BaVBiO6 (P312)

BaVBiO6 was built from BaVAsO6 (P312) by replacing As by Bi.

How was it computed?
The geometry is from r2SCAN (our DFT code, 500 eV cutoff) under symmetry constraints. Single-point runs followed with G0W0@r2SCAN (VASP). Values from PBEsol (our DFT code) follow a separate relaxation.

Computing times, on virtual CPUs of a shared AMD EPYC server
Method | k-points | One run
r2SCAN (our DFT code) | 6×6×5 | 38 s on 1 CPU
PBEsol (our DFT code) | 6×6×5 | 24 s on 1 CPU
r2SCAN+D3(BJ) (our DFT code) | 6×6×5 | 22 s on 1 CPU
MS1 (VASP) | 6×6×5 | not given
B3PW91 (VASP) | 3×3×3 | not given
HSE06 (our DFT code) | 3×3×3 | 35 s on 1 CPU
G0W0@r2SCAN (VASP) | 4×4×3 | not given
evGW0@PBEsol (VASP) | 3×3×3 | not given
One run is the wall time to compute the 9-atom cell from scratch, at fixed geometry with those k-points, plus any analysis of its bands, orbitals and charges, which differs between methods.

The G0W0@r2SCAN gap is rough, as its basis and k-mesh aren't fully converged. Spin-orbit coupling is left out of the properties listed below, though the crystal holds Bi.

Where are the atoms?
The crystal is trigonal (P312). Its primitive cell in POSCAR format:
BaVBiO6
1.0
5.358 0 0
-2.679 4.6402 0
0 0 5.669
O V Bi Ba
6 1 1 1
Direct
0.38 0.9706 0.6974
0.0294 0.4094 0.6974
0.5906 0.62 0.6974
0.0294 0.62 0.3026
0.5906 0.9706 0.3026
0.38 0.4094 0.3026
0.3333 0.6667 0.5
0.6667 0.3333 0.5
0 0 0

Ba has 6 O at 2.73 Å; V has 6 O at 1.89 Å; Bi has 6 O at 2.10 Å.

What does the calculation predict?
Band gap (eV): r2SCAN gives 1.26, G0W0@r2SCAN gives 2.24, PBEsol gives 0.93
Formation energy (eV/atom): r2SCAN gives −2.067, PBEsol gives −1.961
Volume per atom (Å³): r2SCAN gives 15.66, PBEsol gives 15.48
Bulk modulus (GPa): PBEsol gives 83
Harmonic-mean electron mass (m_e): r2SCAN gives 0.562, PBEsol gives 0.499
Long-wavelength refractive index: r2SCAN gives 2.29

In r2SCAN the gap is indirect; the valence edge is mainly O p; the conduction edge is mainly V d and O p. The self-consistent evGW0@PBEsol in the program VASP gives a band gap of 2.54 eV.

What is known of its stability?
At 0 K, r2SCAN finds it unstable, with imaginary vibration at the zone centre (down to 69i cm⁻¹).